Relaxed structures: GeSiN2O

Biaxial strain was applied to GeSiN2O in the (001) plane. Positive strain is tensile. Indices refer to the conventional cell of the ordered crystal (Cm). The atoms and the rest of the lattice relaxed, so that the only stress is the imposed one.

GeSiN2O (Cm), relaxed in PBEsol (VASP):
{"group": "Cm", "cell": {"a": 5.637, "b": 9.111, "c": 4.994, "beta": 90.5}, "sites": [["Ge", "4b", 0.149, 0.1778, 0.7751], ["N", "4b", 0.1119, 0.2264, 0.1291], ["N", "4b", 0.3613, 0.2988, 0.6103], ["O", "2a", 0.2625, 0, 0.7208], ["O", "2a", 0.3063, 0.5, 0.1951], ["Si", "4b", 0.3435, 0.3265, 0.2703]]}

GeSiN2O (Cm), -0.5% biaxial strain in the (001) plane, relaxed in PBEsol (VASP):
{"group": "Cm", "cell": {"a": 5.609, "b": 9.066, "c": 5.001, "beta": 90.5}, "sites": [["Ge", "4b", 0.3502, 0.3225, 0.2246], ["N", "4b", 0.1391, 0.1998, 0.3894], ["N", "4b", 0.3875, 0.2753, 0.8706], ["O", "2a", 0.1988, 0, 0.8066], ["O", "2a", 0.2329, 0.5, 0.2799], ["Si", "4b", 0.1572, 0.1734, 0.7293]]}

GeSiN2O (Cm), -1% biaxial strain in the (001) plane, relaxed in PBEsol (VASP):
{"group": "Cm", "cell": {"a": 5.581, "b": 9.02, "c": 5.005, "beta": 90.49}, "sites": [["Ge", "4b", 0.1506, 0.1772, 0.7756], ["N", "4b", 0.1133, 0.2227, 0.1299], ["N", "4b", 0.3605, 0.3017, 0.611], ["O", "2a", 0.2719, 0, 0.7185], ["O", "2a", 0.2952, 0.5, 0.1917], ["Si", "4b", 0.342, 0.3268, 0.2711]]}

GeSiN2O (Cm), -1.5% biaxial strain in the (001) plane, relaxed in PBEsol (VASP):
{"group": "Cm", "cell": {"a": 5.552, "b": 8.975, "c": 5.01, "beta": 90.48}, "sites": [["Ge", "4b", 0.1517, 0.1769, 0.7758], ["N", "4b", 0.1142, 0.2206, 0.1304], ["N", "4b", 0.3602, 0.3033, 0.6113], ["O", "2a", 0.2771, 0, 0.7173], ["O", "2a", 0.2887, 0.5, 0.1903], ["Si", "4b", 0.3411, 0.327, 0.2715]]}

GeSiN2O (Cm), -1.5% biaxial strain in the (001) plane, other dimensions held, relaxed in PBEsol (VASP):
{"group": "Cm", "cell": {"a": 5.552, "b": 8.975, "c": 4.994, "beta": 90.49}, "sites": [["Ge", "4b", 0.3481, 0.3233, 0.2243], ["N", "4b", 0.1401, 0.1961, 0.388], ["N", "4b", 0.3857, 0.2798, 0.8689], ["O", "2a", 0.2118, 0, 0.8113], ["O", "2a", 0.2223, 0.5, 0.2839], ["Si", "4b", 0.1591, 0.1728, 0.7286]]}
